Orthorhombic ScAl2InN4 from first principles

This crystal was built from Sc3InN4 (Cmmm; itself made from ScN by substitution) by replacing 66.7% of the Sc by Al in an ordered pattern.

How was it computed?
Structure relaxed by PBE in the program Quantum ESPRESSO. Also run on that structure: G0W0@PBE (VASP). Relaxed separately: the machine-learned potential SevenNet-l3i5.

Computing times, on virtual CPUs of a shared server
Method | k-points | One run
PBE (Quantum ESPRESSO) | 5×5×8 | 2.8 min on 2 CPUs
G0W0@PBE (VASP) | 2×2×4 | not given
SevenNet-l3i5 | n/a | 1.2 s on 1 CPU
One run is the wall time to compute the 8-atom cell from scratch, at fixed geometry with those k-points, plus any analysis of its bands, orbitals and charges, which differs between methods.

A machine-learned potential finds that this structure, once disturbed, distorts and gains at least 63 meV per atom. The G0W0@PBE gap is rough, as its k-mesh is coarse.

What does the calculation predict?
Method | Band gap (eV) | Formation energy (eV/atom) | Volume per atom (Å³)
PBE | 1.81 | −0.779 | 10.60
G0W0@PBE | 2.62 | n/a | n/a
SevenNet-l3i5 | n/a | −0.818 | 10.59

In PBE the gap is indirect; the valence edge is mainly N p; the conduction edge is mainly Al s. Local-orbital optB88-vdW in the program SIESTA disagrees on the formation energy, giving −1.220 eV/atom.

What is known of its stability?
At 0 K, PBE finds a vibration that is very soft or unstable.

Where are the atoms?
The crystal is orthorhombic (Cmmm). Its primitive cell in POSCAR format:
ScAl2InN4
1.0
3.0975 -4.3845 0
3.0975 4.3845 0
0 0 3.1212
N Sc Al In
4 1 2 1
Direct
0.2473 0.7527 0
0.7527 0.2473 0
0.2419 0.2419 0.5
0.7581 0.7581 0.5
0 0 0
0 0.5 0.5
0.5 0 0.5
0.5 0.5 0

Sc has 6 N at 2.16 to 2.17 Å; Al has 6 N at 2.19 to 2.20 Å; In has 6 N at 2.22 to 2.23 Å.